Relaxed structures: Nb6MoSn

In Nb6MoSn, every Nb atom was replaced by Ti, Zr or W. Each began in the structure of Nb6MoSn, and the atoms and the lattice relaxed within its symmetry.

Nb6MoSn (Pm-3), relaxed in optB88-vdW (VASP):
{"group": "Pm-3", "cell": {"a": 5.277}, "sites": [["Mo", "1a", 0, 0, 0], ["Nb", "6f", 0, 0.5, 0.242], ["Sn", "1b", 0.5, 0.5, 0.5]]}

Nb6MoSn (Pm-3), relaxed in MS1 (VASP):
{"group": "Pm-3", "cell": {"a": 5.231}, "sites": [["Mo", "1a", 0, 0, 0], ["Nb", "6f", 0, 0.5, 0.2413], ["Sn", "1b", 0.5, 0.5, 0.5]]}

Nb6MoSn (Pm-3), relaxed in HSE06 (our DFT code):
{"group": "Pm-3", "cell": {"a": 5.228}, "sites": [["Mo", "1a", 0, 0, 0], ["Nb", "6f", 0, 0.5, 0.2399], ["Sn", "1b", 0.5, 0.5, 0.5]]}

Ti6MoSn (Pm-3), relaxed in PBEsol (our DFT code):
{"group": "Pm-3", "cell": {"a": 5.11}, "sites": [["Mo", "1a", 0, 0, 0], ["Sn", "1b", 0.5, 0.5, 0.5], ["Ti", "6f", 0, 0.5, 0.2419]]}

Ti6MoSn (Pm-3), relaxed in optB88-vdW (VASP):
{"group": "Pm-3", "cell": {"a": 5.157}, "sites": [["Mo", "1a", 0, 0, 0], ["Sn", "1b", 0.5, 0.5, 0.5], ["Ti", "6f", 0, 0.5, 0.2414]]}

Ti6MoSn (Pm-3), relaxed in r2SCAN+SOC (our DFT code):
{"group": "Pm-3", "cell": {"a": 5.167}, "sites": [["Mo", "1a", 0, 0, 0], ["Sn", "1b", 0.5, 0.5, 0.5], ["Ti", "6f", 0, 0.5, 0.2406]]}

Ti6MoSn (Pm-3), relaxed in MS1 (VASP):
{"group": "Pm-3", "cell": {"a": 5.168}, "sites": [["Mo", "1a", 0, 0, 0], ["Sn", "1b", 0.5, 0.5, 0.5], ["Ti", "6f", 0, 0.5, 0.2423]]}

Ti6MoSn (Pm-3), relaxed in HSE06 (our DFT code):
{"group": "Pm-3", "cell": {"a": 5.163}, "sites": [["Mo", "1a", 0, 0, 0], ["Sn", "1b", 0.5, 0.5, 0.5], ["Ti", "6f", 0, 0.5, 0.2392]]}

Zr6MoSn (Pm-3), relaxed in PBEsol (our DFT code):
{"group": "Pm-3", "cell": {"a": 5.497}, "sites": [["Mo", "1a", 0, 0, 0], ["Sn", "1b", 0.5, 0.5, 0.5], ["Zr", "6f", 0, 0.5, 0.2456]]}

Zr6MoSn (Pm-3), relaxed in optB88-vdW (VASP):
{"group": "Pm-3", "cell": {"a": 5.558}, "sites": [["Mo", "1a", 0, 0, 0], ["Sn", "1b", 0.5, 0.5, 0.5], ["Zr", "6f", 0, 0.5, 0.2452]]}

Zr6MoSn (Pm-3), relaxed in r2SCAN+SOC (our DFT code):
{"group": "Pm-3", "cell": {"a": 5.569}, "sites": [["Mo", "1a", 0, 0, 0], ["Sn", "1b", 0.5, 0.5, 0.5], ["Zr", "6f", 0, 0.5, 0.2443]]}

Zr6MoSn (Pm-3), relaxed in MS1 (VASP):
{"group": "Pm-3", "cell": {"a": 5.553}, "sites": [["Mo", "1a", 0, 0, 0], ["Sn", "1b", 0.5, 0.5, 0.5], ["Zr", "6f", 0, 0.5, 0.2449]]}

Zr6MoSn (Pm-3), relaxed in HSE06 (our DFT code):
{"group": "Pm-3", "cell": {"a": 5.566}, "sites": [["Mo", "1a", 0, 0, 0], ["Sn", "1b", 0.5, 0.5, 0.5], ["Zr", "6f", 0, 0.5, 0.2425]]}

W6MoSn (Pm-3), relaxed in PBEsol (our DFT code):
{"group": "Pm-3", "cell": {"a": 5.064}, "sites": [["Mo", "1a", 0, 0, 0], ["Sn", "1b", 0.5, 0.5, 0.5], ["W", "6f", 0, 0.5, 0.2471]]}

W6MoSn (Pm-3), relaxed in optB88-vdW (VASP):
{"group": "Pm-3", "cell": {"a": 5.105}, "sites": [["Mo", "1a", 0, 0, 0], ["Sn", "1b", 0.5, 0.5, 0.5], ["W", "6f", 0, 0.5, 0.2463]]}

W6MoSn (Pm-3), relaxed in r2SCAN+SOC (our DFT code):
{"group": "Pm-3", "cell": {"a": 5.088}, "sites": [["Mo", "1a", 0, 0, 0], ["Sn", "1b", 0.5, 0.5, 0.5], ["W", "6f", 0, 0.5, 0.2473]]}

W6MoSn (Pm-3), relaxed in MS1 (VASP):
{"group": "Pm-3", "cell": {"a": 5.068}, "sites": [["Mo", "1a", 0, 0, 0], ["Sn", "1b", 0.5, 0.5, 0.5], ["W", "6f", 0, 0.5, 0.2472]]}

W6MoSn (Pm-3), relaxed in HSE06 (our DFT code):
{"group": "Pm-3", "cell": {"a": 5.074}, "sites": [["Mo", "1a", 0, 0, 0], ["Sn", "1b", 0.5, 0.5, 0.5], ["W", "6f", 0, 0.5, 0.247]]}

W6MoSn (Pm-3), held on the lattice of Nb6MoSn, relaxed in r2SCAN (our DFT code):
{"group": "Pm-3", "cell": {"a": 5.252}, "sites": [["Mo", "1a", 0, 0, 0], ["Sn", "1b", 0.5, 0.5, 0.5], ["W", "6f", 0, 0.5, 0.2453]]}

W6MoSn (Pm-3), held on the lattice of Nb6MoSn, relaxed in PBEsol (our DFT code):
{"group": "Pm-3", "cell": {"a": 5.208}, "sites": [["Mo", "1a", 0, 0, 0], ["Sn", "1b", 0.5, 0.5, 0.5], ["W", "6f", 0, 0.5, 0.2458]]}

W6MoSn (Pm-3), held on the lattice of Nb6MoSn, relaxed in optB88-vdW (VASP):
{"group": "Pm-3", "cell": {"a": 5.277}, "sites": [["Mo", "1a", 0, 0, 0], ["Sn", "1b", 0.5, 0.5, 0.5], ["W", "6f", 0, 0.5, 0.2438]]}

W6MoSn (Pm-3), held on the lattice of Nb6MoSn, relaxed in r2SCAN+SOC (our DFT code):
{"group": "Pm-3", "cell": {"a": 5.252}, "sites": [["Mo", "1a", 0, 0, 0], ["Sn", "1b", 0.5, 0.5, 0.5], ["W", "6f", 0, 0.5, 0.2456]]}

W6MoSn (Pm-3), held on the lattice of Nb6MoSn, relaxed in MS1 (VASP):
{"group": "Pm-3", "cell": {"a": 5.231}, "sites": [["Mo", "1a", 0, 0, 0], ["Sn", "1b", 0.5, 0.5, 0.5], ["W", "6f", 0, 0.5, 0.2457]]}

W6MoSn (Pm-3), held on the lattice of Nb6MoSn, relaxed in HSE06 (our DFT code):
{"group": "Pm-3", "cell": {"a": 5.228}, "sites": [["Mo", "1a", 0, 0, 0], ["Sn", "1b", 0.5, 0.5, 0.5], ["W", "6f", 0, 0.5, 0.2453]]}
